Computed properties of Cd4Mg3ZnTe8 (I-4m2)

This crystal was built from CdZnTe2 (P-4m2; itself made from ZnTe by substitution) by replacing 75% of the Zn by Mg in an ordered pattern.

How was it computed?
PBEsol: plane-wave DFT (GPAW), gave the structure
PET-OMAD-S+D3(BJ): machine-learned potential, relaxed for itself
r2SCAN: meta-GGA DFT (VASP), at the PBEsol geometry

Computing times, on virtual CPUs of a shared server
Method | k-points | One run
PBEsol (GPAW) | 4×4×4 | 3.7 min on 8 CPUs
r2SCAN (VASP) | 4×4×4 | not given
PET-OMAD-S+D3(BJ) | n/a | under 1 s on 1 CPU
One run is the wall time to compute the 16-atom cell from scratch, at fixed geometry with those k-points, plus any analysis of its bands, orbitals and charges, which differs between methods.

Spin-orbit coupling is left out of the properties listed below, though the crystal holds Te.

Where are the atoms?
{"space_group": "I-4m2 (No. 119)", "abc_angstrom": [9.077, 9.077, 12.753], "angles": [90, 90, 90], "sites": [["Mg", "4e", 0, 0, 0.251], ["Mg", "2d", 0.5, 0, 0.25], ["Zn", "2c", 0, 0.5, 0.25], ["Cd", "8g", 0.2507, 0.2507, 0], ["Te", "8i", 0, 0.2593, 0.3695], ["Te", "8i", 0.2497, 0, 0.1268]]}

What does the calculation predict?
Property | Method and value
Band gap (eV) | PBEsol gives 1.21, r2SCAN gives 1.82
Formation energy (eV/atom) | PBEsol gives −0.540, PET-OMAD-S+D3(BJ) gives −0.449
Volume per atom (Å³) | PBEsol gives 32.84, PET-OMAD-S+D3(BJ) gives 31.81
Bulk modulus (GPa) | PET-OMAD-S+D3(BJ) gives 43

In PBEsol the gap is direct in this ordered cell; the valence edge is mainly Te p; the conduction edge is mainly Te s and Cd s. Local-orbital RPBE in the program SIESTA disagrees on the volume per atom, giving 36.49 Å³.

What is known of its stability?
At 0 K, PET-OMAD-S+D3(BJ) finds no imaginary vibration at the zone centre. Its PBEsol energy of mixing from CdZnTe2 and CdMgTe2 in the P-4m2 structure is +4 meV/atom.